Relaxed structures: Ti2CrCo

Films of Ti2CrCo with (110) faces were cut to different thicknesses. Each has the bulk's composition, and bare surfaces. The in-plane lattice was held at the bulk's, and all atoms relaxed.

Ti2CrCo (Fm-3m), spin-polarized, relaxed in r2SCAN (doubtful):
{"group": "Fm-3m", "cell": {"a": 6.08}, "sites": [["Co", "4b", 0, 0, 0.5], ["Cr", "4a", 0, 0, 0], ["Ti", "8c", 0.25, 0.25, 0.25]]}

The (110) surface of Ti2CrCo (Fm-3m), 4.2 Å film, spin-polarized, relaxed in PBEsol:
8
Lattice="4.1757 0 0 0 5.9053 0 0 0 15.0878" pbc="T T F"
Ti 0 1.445 6.442
Ti 0 4.46 6.442
Cr 2.088 2.953 6.574
Co 2.088 0 6.828
Co 0 2.953 8.26
Cr 0 0 8.514
Ti 2.088 1.508 8.645
Ti 2.088 4.398 8.645

The (110) surface of Ti2CrCo (Fm-3m), 4.2 Å film, spin-polarized, relaxed in r2SCAN (doubtful):
8
Lattice="4.2601 0 0 0 6.0247 0 0 0 15.0878" pbc="T T F"
Ti 0 1.442 6.434
Ti 0 4.583 6.434
Cr 2.13 3.012 6.46
Co 2.13 0 6.863
Co 0 3.012 8.225
Cr 0 0 8.628
Ti 2.13 1.571 8.654
Ti 2.13 4.454 8.654

The (110) surface of Ti2CrCo (Fm-3m), 6.3 Å film, spin-polarized, relaxed in PBEsol:
12
Lattice="4.1757 0 0 0 5.9053 0 0 0 17.1756" pbc="T T F"
Ti 0 1.425 6.505
Cr 2.088 2.953 6.484
Ti 0 4.481 6.505
Co 2.088 0 6.689
Cr 0 0 8.588
Ti 2.088 1.476 8.588
Co 0 2.953 8.588
Ti 2.088 4.429 8.588
Co 2.088 0 10.487
Ti 0 1.425 10.671
Cr 2.088 2.953 10.692
Ti 0 4.481 10.671

The (110) surface of Ti2CrCo (Fm-3m), 6.3 Å film, spin-polarized, relaxed in r2SCAN (doubtful):
12
Lattice="4.2601 0 0 0 6.0247 0 0 0 17.1756" pbc="T T F"
Cr 2.13 3.012 6.308
Ti 0 1.41 6.501
Ti 0 4.615 6.501
Co 2.13 0 6.665
Cr 0 0 8.588
Ti 2.13 1.518 8.588
Co 0 3.012 8.588
Ti 2.13 4.506 8.588
Co 2.13 0 10.511
Ti 0 1.41 10.675
Ti 0 4.615 10.675
Cr 2.13 3.012 10.867

The (110) surface of Ti2CrCo (Fm-3m), 8.4 Å film, spin-polarized, relaxed in PBEsol:
16
Lattice="4.1757 0 0 0 5.9053 0 0 0 19.2635" pbc="T T F"
Ti 0 1.412 6.51
Cr 2.088 2.953 6.473
Ti 0 4.493 6.51
Co 2.088 0 6.688
Co 0 2.953 8.538
Cr 0 0 8.577
Ti 2.088 1.473 8.603
Ti 2.088 4.433 8.603
Co 2.088 0 10.725
Ti 0 1.48 10.661
Cr 2.088 2.953 10.686
Ti 0 4.425 10.661
Co 0 2.953 12.575
Cr 0 0 12.791
Ti 2.088 1.54 12.753
Ti 2.088 4.365 12.753

The (110) surface of Ti2CrCo (Fm-3m), 8.4 Å film, spin-polarized, relaxed in r2SCAN (doubtful):
16
Lattice="4.2601 0 0 0 6.0247 0 0 0 19.2635" pbc="T T F"
Cr 2.13 3.012 6.355
Ti 0 1.42 6.454
Ti 0 4.604 6.454
Co 2.13 0 6.666
Cr 0 0 8.535
Co 0 3.012 8.532
Ti 2.13 1.513 8.579
Ti 2.13 4.512 8.579
Co 2.13 0 10.731
Ti 0 1.499 10.684
Cr 2.13 3.012 10.729
Ti 0 4.525 10.684
Co 0 3.012 12.597
Ti 2.13 1.592 12.809
Ti 2.13 4.433 12.809
Cr 0 0 12.909
